Relaxed structures: In3AsSb2

Films of In3AsSb2 were cut with (010) or (100) faces. Each has the bulk's composition, and bare surfaces. Indices refer to the conventional cell of the ordered crystal (Cmc21). The in-plane lattice was held at the bulk's, and all atoms relaxed.

In3AsSb2 (Cmc21), relaxed in r2SCAN (VASP):
{"group": "Cmc2_1", "cell": {"a": 5.892, "b": 6.142, "c": 18.024}, "sites": [["As", "4a", 0, 0.1041, 0.4203], ["In", "4a", 0, 0.038, 0.7678], ["In", "4a", 0, 0.4232, 0.5899], ["In", "4a", 0, 0.4247, 0.9166], ["Sb", "4a", 0, 0.0628, 0.0579], ["Sb", "4a", 0, 0.463, 0.2475]]}

In3AsSb2 (Cmc21), relaxed in PBEsol (VASP):
{"group": "Cmc2_1", "cell": {"a": 5.823, "b": 6.187, "c": 17.214}, "sites": [["As", "4a", 0, 0.0969, 0.4207], ["In", "4a", 0, 0.0728, 0.7672], ["In", "4a", 0, 0.3592, 0.5929], ["In", "4a", 0, 0.4412, 0.9159], ["Sb", "4a", 0, 0.1184, 0.0595], ["Sb", "4a", 0, 0.4186, 0.2438]]}

The (010) surface of In3AsSb2 (Cmc21), 9.3 Å film, relaxed in r2SCAN (VASP):
36
Lattice="5.8922 0 0 0 18.0244 0 0 0 20.9321" pbc="T T F"
As 2.946 16.578 6.22
Sb 2.946 9.925 6.62
In 0 16.464 6.927
In 0 10.503 7.117
Sb 0 4.379 7.161
In 2.946 4.804 7.479
Sb 0 13.429 7.531
In 2.946 14.221 7.532
In 0 1.52 7.8
Sb 2.946 0.562 7.882
In 0 7.421 8.049
As 2.946 7.62 7.95
In 2.946 10.835 9.417
As 0 16.607 9.965
Sb 0 10.201 10.178
In 2.946 16.792 10.218
In 0 4.732 10.266
Sb 2.946 13.65 10.429
Sb 2.946 4.638 10.504
In 2.946 7.78 10.714
In 0 13.744 10.666
Sb 0 1.189 10.754
As 0 7.595 10.967
In 2.946 1.823 11.515
In 0 16.433 12.883
Sb 2.946 9.574 13.05
As 2.946 16.632 12.982
In 0 10.532 13.132
Sb 0 4.417 13.401
In 2.946 5.209 13.4
In 2.946 13.816 13.453
In 0 1.49 13.815
Sb 0 13.391 13.771
In 0 7.452 14.005
Sb 2.946 0.913 14.312
As 2.946 7.565 14.712

The (010) surface of In3AsSb2 (Cmc21), 9.3 Å film, relaxed in PBEsol (VASP):
36
Lattice="5.8225 0 0 0 17.2129 0 0 0 20.9321" pbc="T T F"
Sb 2.911 9.5 6.354
As 2.911 16.005 6.42
Sb 0 4.182 6.936
In 0 10.004 6.864
In 0 15.767 7.087
In 2.911 4.387 7.451
In 2.911 13.536 7.547
Sb 0 12.82 7.66
As 2.911 7.253 7.805
In 0 1.485 7.964
In 0 7.047 7.983
Sb 2.911 0.736 8.19
In 2.911 10.341 9.131
Sb 0 9.846 9.957
In 0 4.363 10.064
As 0 15.842 10.082
Sb 2.911 4.397 10.449
In 2.911 16.012 10.361
Sb 2.911 13.004 10.483
In 2.911 7.406 10.571
As 0 7.235 10.85
In 0 12.969 10.868
Sb 0 1.239 10.976
In 2.911 1.735 11.801
Sb 2.911 9.343 12.742
In 0 15.653 12.949
In 0 10.091 12.968
As 2.911 15.859 13.127
Sb 0 4.214 13.272
In 2.911 4.929 13.385
In 2.911 12.994 13.481
In 0 7.161 13.845
Sb 0 12.788 13.996
In 0 1.397 14.069
As 2.911 7.399 14.513
Sb 2.911 0.893 14.578

The (100) surface of In3AsSb2 (Cmc21), 8.7 Å film, relaxed in r2SCAN (VASP):
36
Lattice="18.0244 0 0 0 6.1429 0 0 0 18.8226" pbc="T T F"
Sb 0.651 1.513 6.227
Sb 9.663 4.63 6.227
Sb 4.613 0.305 6.442
In 10.936 1.734 6.361
In 1.923 4.409 6.361
Sb 13.626 5.838 6.442
In 13.932 2.789 6.528
In 4.919 3.354 6.528
In 7.505 0.299 6.741
As 7.612 2.986 6.665
As 16.624 3.157 6.665
In 16.517 5.843 6.741
In 13.808 0.007 9.411
As 16.544 0.145 9.411
In 1.261 1.252 9.411
Sb 10.471 1.699 9.411
Sb 13.053 2.977 9.411
In 16.586 2.986 9.411
Sb 4.041 3.166 9.411
In 7.573 3.157 9.411
Sb 1.459 4.444 9.411
In 10.273 4.891 9.411
As 7.532 5.998 9.411
In 4.796 6.136 9.411
In 7.505 0.299 12.082
In 16.517 5.843 12.082
As 7.612 2.986 12.158
As 16.624 3.157 12.158
In 13.932 2.789 12.295
In 4.919 3.354 12.295
Sb 4.613 0.305 12.381
Sb 13.626 5.838 12.381
In 10.936 1.734 12.462
In 1.923 4.409 12.462
Sb 0.651 1.513 12.596
Sb 9.663 4.63 12.596

The (100) surface of In3AsSb2 (Cmc21), 8.7 Å film, relaxed in PBEsol (VASP):
36
Lattice="17.2129 0 0 0 6.1874 0 0 0 18.8226" pbc="T T F"
Sb 0.872 1.581 6.33
Sb 9.479 4.606 6.33
Sb 4.264 0.416 6.416
Sb 12.871 5.772 6.416
In 10.433 1.649 6.465
In 13.288 2.78 6.508
In 4.681 3.407 6.508
In 1.827 4.538 6.465
In 7.182 0.229 6.721
As 7.347 2.97 6.652
As 15.953 3.218 6.652
In 15.788 5.958 6.721
As 15.814 0.16 9.411
In 4.449 0.271 9.411
In 1.33 1.53 9.411
Sb 9.792 1.466 9.411
Sb 12.491 2.821 9.411
In 15.662 3.01 9.411
In 7.055 3.177 9.411
Sb 3.885 3.366 9.411
Sb 1.185 4.722 9.411
In 9.937 4.657 9.411
In 13.055 5.916 9.411
As 7.208 6.027 9.411
In 7.182 0.229 12.102
In 15.788 5.958 12.102
As 7.347 2.97 12.171
As 15.953 3.218 12.171
In 13.288 2.78 12.315
In 4.681 3.407 12.315
Sb 4.264 0.416 12.407
In 10.433 1.649 12.357
In 1.827 4.538 12.357
Sb 12.871 5.772 12.407
Sb 0.872 1.581 12.493
Sb 9.479 4.606 12.493
